Relaxed structures: HfO2

Shear strain was applied to HfO2 between [11-20] and [0001]. The strain is the decrease of the right angle between them, in hundredths of a radian. Only the atoms relaxed in the strained cells.

HfO2 (P-3m1), relaxed in PBE+D3(BJ) (VASP):
{"group": "P-3m1", "cell": {"a": 3.227, "c": 4.633}, "sites": [["Hf", "1a", 0, 0, 0], ["O", "2d", "1/3", "2/3", 0.7916]]}

HfO2 (P-3m1), relaxed in LDA (GPAW):
{"group": "P-3m1", "cell": {"a": 3.196, "c": 4.566}, "sites": [["Hf", "1a", 0, 0, 0], ["O", "2d", "1/3", "2/3", 0.7909]]}

HfO2 (P-3m1), +1.8% shear strain between [11-20] and [0001], relaxed in PBE+D3(BJ) (VASP):
{"group": "P-1", "cell": {"a": 3.227, "b": 3.227, "c": 4.634, "alpha": 90.52, "beta": 90.52, "gamma": 120.0}, "sites": [["Hf", "1a", 0, 0, 0], ["O", "2i", 0.3281, 0.6614, 0.7916]]}

HfO2 (P-3m1), +1.8% shear strain between [11-20] and [0001], relaxed in LDA (GPAW):
{"group": "P-1", "cell": {"a": 3.196, "b": 3.196, "c": 4.568, "alpha": 90.52, "beta": 90.52, "gamma": 120.0}, "sites": [["Hf", "1a", 0, 0, 0], ["O", "2i", 0.328, 0.6613, 0.7909]]}

HfO2 (P-3m1), +3.6% shear strain between [11-20] and [0001], relaxed in PBE+D3(BJ) (VASP):
{"group": "P-1", "cell": {"a": 3.227, "b": 3.227, "c": 4.634, "alpha": 91.03, "beta": 91.03, "gamma": 119.99}, "sites": [["Hf", "1a", 0, 0, 0], ["O", "2i", 0.3228, 0.6561, 0.7916]]}

HfO2 (P-3m1), +3.6% shear strain between [11-20] and [0001], relaxed in LDA (GPAW):
{"group": "P-1", "cell": {"a": 3.196, "b": 3.196, "c": 4.569, "alpha": 91.03, "beta": 91.03, "gamma": 119.99}, "sites": [["Hf", "1a", 0, 0, 0], ["O", "2i", 0.3227, 0.656, 0.7909]]}

HfO2 (P-3m1), +5.4% shear strain between [11-20] and [0001], relaxed in PBE+D3(BJ) (VASP):
{"group": "P-1", "cell": {"a": 3.227, "b": 3.227, "c": 4.635, "alpha": 91.55, "beta": 91.55, "gamma": 119.98}, "sites": [["Hf", "1a", 0, 0, 0], ["O", "2i", 0.3175, 0.6507, 0.7915]]}

HfO2 (P-3m1), +5.4% shear strain between [11-20] and [0001], relaxed in LDA (GPAW):
{"group": "P-1", "cell": {"a": 3.196, "b": 3.196, "c": 4.57, "alpha": 91.55, "beta": 91.55, "gamma": 119.98}, "sites": [["Hf", "1a", 0, 0, 0], ["O", "2i", 0.3174, 0.6506, 0.7909]]}
